Relaxed structures: SnO2

In SnO2, every Sn atom was replaced by Ti or Ge. Each began in the structure of SnO2, and the atoms and the lattice relaxed within its symmetry.

TiO2 (P3121), held on the lattice of SnO2, relaxed in PBEsol (VASP):
{"group": "P3_121", "cell": {"a": 5.226, "c": 6.258}, "sites": [["O", "6c", 0.1145, 0.7068, 0.44], ["Ti", "3a", 0, 0.4566, "2/3"]]}
